Computed properties of Ba2TcS4 (I4/mmm)

This crystal was derived from Sr2TcO4 (I4/mmm) by replacing Sr by Ba, then replacing O by S.

r2SCAN: meta-GGA DFT (VASP), gave the structure
HSE06: hybrid DFT (VASP), at the r2SCAN geometry
PBEsol: plane-wave DFT (VASP), relaxed for itself
SevenNet-l3i5: machine-learned potential, relaxed for itself

Computing times, on virtual CPUs of a shared Intel Xeon server
Method | k-points | One run
r2SCAN (VASP) | 8×8×8 | not given
PBEsol (VASP) | 8×8×8 | not given
TM (VASP) | 8×8×8 | not given
HSE06 (VASP) | 8×8×8 | not given
SevenNet-l3i5 | n/a | under 1 s on 1 CPU
PBEsol+DMFT (w2dynamics) | 8×8×8 | 12 min on 8 CPUs
One run is the wall time to compute the 7-atom cell from scratch, at fixed geometry with those k-points, plus any analysis of its bands, orbitals and charges, which differs between methods. HSE06 (VASP) takes its exact exchange from every second k-point along each axis. DMFT's k-points and times are for primitive cells, which can have fewer atoms, and one run covers its bands and all the iterations of its loop.

A machine-learned potential finds that this structure, once disturbed, distorts and gains at least 21 meV per atom. The formation energy's elemental references include the S8 molecule. HSE06 tends to make a metal's bands too wide and its moments too large, so a GGA is often nearer to measurement. The density of states is a broadened average over interpolated bands, and can be 20% or more from the value at the Fermi level itself.

{"space_group": "I4/mmm (No. 139)", "abc_angstrom": [4.622, 4.622, 16.073], "angles": [90, 90, 90], "sites": [["S", "4c", 0, 0.5, 0], ["S", "4e", 0, 0, 0.1603], ["Ba", "4e", 0, 0, 0.3541], ["Tc", "2a", 0, 0, 0]]}

Property | Method and value
Formation energy (eV/atom) | r2SCAN gives −1.542, PBEsol gives −1.379, SevenNet-l3i5 gives −1.333
Volume per atom (Å³) | r2SCAN gives 24.52, PBEsol gives 23.51, SevenNet-l3i5 gives 25.30
Bulk modulus (GPa) | SevenNet-l3i5 gives 54
Density of states at E_F (states/eV per atom) | r2SCAN gives 0.43, HSE06 gives 0.22, PBEsol gives 0.47

It has no band gap in r2SCAN, and the states at the Fermi level are mainly Tc d and S p. It has none in HSE06 either. Dynamical mean-field theory (PBEsol+DMFT in w2dynamics; U = 4.2 eV and J = 0.58 eV on Tc d; a static U of 3 eV on S p) describes the paramagnet at 600 K. Such results depend on U and J, and some true Mott insulators stay metals. The paramagnet is a metal whose quasiparticles are damped, so its mass enhancement is rough. It has a mass enhancement of 1.7 and unscreened d moments of up to 0.9 μB.

At 0 K, SevenNet-l3i5 finds a vibration that is very soft or unstable.